Relaxed structures: MnO2

In MnO2, every Mn atom was replaced by V, Ru or Sn. Each began in the structure of MnO2, and the atoms and the lattice relaxed within its symmetry.

MnO2 (C2/m), spin-polarized, not the ground state, relaxed in r2SCAN:
{"group": "C2/m", "cell": {"a": 13.474, "b": 2.856, "c": 4.528, "beta": 93.53}, "sites": [["Mn", "2a", 0, 0, 0], ["Mn", "4i", 0.1589, 0.5, 0.5294], ["O", "4i", 0.0678, 0.5, 0.8326], ["O", "4i", 0.0944, 0, 0.3297], ["O", "4i", 0.2319, 0, 0.7151]]}

MnO2 (C2/m), spin-polarized, not the ground state, relaxed in PBEsol:
{"group": "C2/m", "cell": {"a": 13.347, "b": 2.837, "c": 4.553, "beta": 94.02}, "sites": [["Mn", "2a", 0, 0, 0], ["Mn", "4i", 0.1587, 0.5, 0.5337], ["O", "4i", 0.071, 0.5, 0.8434], ["O", "4i", 0.0912, 0, 0.3396], ["O", "4i", 0.2339, 0, 0.7154]]}

MnO2 (C2/m), spin-polarized, not the ground state, relaxed in HISS:
{"group": "C2/m", "cell": {"a": 13.445, "b": 2.842, "c": 4.46, "beta": 92.85}, "sites": [["Mn", "2a", 0, 0, 0], ["Mn", "4i", 0.1589, 0.5, 0.5234], ["O", "4i", 0.064, 0.5, 0.8202], ["O", "4i", 0.0975, 0, 0.3181], ["O", "4i", 0.2291, 0, 0.7104]]}

VO2 (C2/m), spin-polarized, relaxed in r2SCAN:
{"group": "C2/m", "cell": {"a": 13.923, "b": 2.83, "c": 4.698, "beta": 95.46}, "sites": [["O", "4i", 0.0685, 0.5, 0.8215], ["O", "4i", 0.0954, 0, 0.3268], ["O", "4i", 0.2327, 0, 0.709], ["V", "2a", 0, 0, 0], ["V", "4i", 0.1564, 0.5, 0.5563]]}

VO2 (C2/m), spin-polarized, relaxed in PBEsol:
{"group": "C2/m", "cell": {"a": 13.882, "b": 2.807, "c": 4.682, "beta": 94.83}, "sites": [["O", "4i", 0.0677, 0.5, 0.8166], ["O", "4i", 0.0959, 0, 0.3192], ["O", "4i", 0.2329, 0, 0.7105], ["V", "2a", 0, 0, 0], ["V", "4i", 0.1568, 0.5, 0.5489]]}

VO2 (C2/m), spin-polarized, relaxed in HSE06:
{"group": "C2/m", "cell": {"a": 13.96, "b": 2.85, "c": 4.667, "beta": 92.06}, "sites": [["O", "4i", 0.064, 0.5, 0.8125], ["O", "4i", 0.0969, 0, 0.3047], ["O", "4i", 0.2255, 0, 0.6995], ["V", "2a", 0, 0, 0], ["V", "4i", 0.1571, 0.5, 0.5231]]}

VO2 (C2/m), spin-polarized, relaxed in HISS:
{"group": "C2/m", "cell": {"a": 13.913, "b": 2.85, "c": 4.634, "beta": 91.61}, "sites": [["O", "4i", 0.0637, 0.5, 0.8112], ["O", "4i", 0.0971, 0, 0.3029], ["O", "4i", 0.2246, 0, 0.6978], ["V", "2a", 0, 0, 0], ["V", "4i", 0.1573, 0.5, 0.5183]]}

RuO2 (C2/m), relaxed in r2SCAN:
{"group": "C2/m", "cell": {"a": 13.931, "b": 3.093, "c": 4.648, "beta": 93.77}, "sites": [["O", "4i", 0.0641, 0.5, 0.8253], ["O", "4i", 0.0938, 0, 0.3268], ["O", "4i", 0.2302, 0, 0.6949], ["Ru", "2a", 0, 0, 0], ["Ru", "4i", 0.1541, 0.5, 0.5326]]}

RuO2 (C2/m), relaxed in PBEsol:
{"group": "C2/m", "cell": {"a": 13.854, "b": 3.077, "c": 4.654, "beta": 94.16}, "sites": [["O", "4i", 0.0645, 0.5, 0.8289], ["O", "4i", 0.0932, 0, 0.3303], ["O", "4i", 0.2309, 0, 0.6941], ["Ru", "2a", 0, 0, 0], ["Ru", "4i", 0.1538, 0.5, 0.5354]]}

RuO2 (C2/m), relaxed in HSE06:
{"group": "C2/m", "cell": {"a": 13.826, "b": 3.117, "c": 4.596, "beta": 90.51}, "sites": [["O", "4i", 0.0606, 0.5, 0.202], ["O", "4i", 0.0969, 0, 0.7041], ["O", "4i", 0.2219, 0, 0.3171], ["Ru", "2a", 0, 0, 0], ["Ru", "4i", 0.1533, 0.5, 0.5022]]}

RuO2 (C2/m), relaxed in HISS:
{"group": "C2/m", "cell": {"a": 13.712, "b": 3.146, "c": 4.594, "beta": 92.66}, "sites": [["O", "4i", 0.0619, 0.5, 0.208], ["O", "4i", 0.0969, 0, 0.7222], ["O", "4i", 0.218, 0, 0.3285], ["Ru", "2a", 0, 0, 0], ["Ru", "4i", 0.1532, 0.5, 0.5221]]}

SnO2 (C2/m), relaxed in r2SCAN:
{"group": "C2/m", "cell": {"a": 14.877, "b": 3.197, "c": 4.841, "beta": 93.26}, "sites": [["O", "4i", 0.0645, 0.5, 0.8252], ["O", "4i", 0.0946, 0, 0.3253], ["O", "4i", 0.2282, 0, 0.7099], ["Sn", "2a", 0, 0, 0], ["Sn", "4i", 0.1579, 0.5, 0.5299]]}

SnO2 (C2/m), relaxed in PBEsol:
{"group": "C2/m", "cell": {"a": 14.879, "b": 3.204, "c": 4.867, "beta": 93.36}, "sites": [["O", "4i", 0.0653, 0.5, 0.8286], ["O", "4i", 0.0939, 0, 0.3282], ["O", "4i", 0.2286, 0, 0.7113], ["Sn", "2a", 0, 0, 0], ["Sn", "4i", 0.1578, 0.5, 0.5306]]}

SnO2 (C2/m), relaxed in HSE06:
{"group": "C2/m", "cell": {"a": 14.86, "b": 3.185, "c": 4.854, "beta": 92.72}, "sites": [["O", "4i", 0.0634, 0.5, 0.8208], ["O", "4i", 0.0954, 0, 0.3198], ["O", "4i", 0.2264, 0, 0.7052], ["Sn", "2a", 0, 0, 0], ["Sn", "4i", 0.1574, 0.5, 0.5253]]}

SnO2 (C2/m), relaxed in HISS:
{"group": "C2/m", "cell": {"a": 14.763, "b": 3.165, "c": 4.814, "beta": 92.79}, "sites": [["O", "4i", 0.0633, 0.5, 0.8202], ["O", "4i", 0.0954, 0, 0.3197], ["O", "4i", 0.2266, 0, 0.7037], ["Sn", "2a", 0, 0, 0], ["Sn", "4i", 0.1574, 0.5, 0.5259]]}

VO2 (C2/m), held on the lattice of MnO2, spin-polarized, relaxed in r2SCAN:
{"group": "C2/m", "cell": {"a": 13.423, "b": 2.856, "c": 4.544, "beta": 93.96}, "sites": [["O", "4i", 0.0682, 0.5, 0.8212], ["O", "4i", 0.096, 0, 0.3245], ["O", "4i", 0.2334, 0, 0.7218], ["V", "2a", 0, 0, 0], ["V", "4i", 0.1584, 0.5, 0.5465]]}

VO2 (C2/m), held on the lattice of MnO2, spin-polarized, relaxed in PBEsol:
{"group": "C2/m", "cell": {"a": 13.346, "b": 2.837, "c": 4.554, "beta": 94.03}, "sites": [["O", "4i", 0.069, 0.5, 0.823], ["O", "4i", 0.0946, 0, 0.3251], ["O", "4i", 0.2347, 0, 0.7246], ["V", "2a", 0, 0, 0], ["V", "4i", 0.1592, 0.5, 0.5451]]}

VO2 (C2/m), held on the lattice of MnO2, spin-polarized, relaxed in HSE06:
{"group": "C2/m", "cell": {"a": 13.501, "b": 2.851, "c": 4.498, "beta": 92.88}, "sites": [["O", "4i", 0.0653, 0.5, 0.8177], ["O", "4i", 0.0965, 0, 0.3132], ["O", "4i", 0.2289, 0, 0.7179], ["V", "2a", 0, 0, 0], ["V", "4i", 0.1588, 0.5, 0.5329]]}

VO2 (C2/m), held on the lattice of MnO2, spin-polarized, relaxed in HISS:
{"group": "C2/m", "cell": {"a": 13.445, "b": 2.841, "c": 4.46, "beta": 92.84}, "sites": [["O", "4i", 0.0658, 0.5, 0.8196], ["O", "4i", 0.0959, 0, 0.3154], ["O", "4i", 0.229, 0, 0.7177], ["V", "2a", 0, 0, 0], ["V", "4i", 0.1589, 0.5, 0.5314]]}
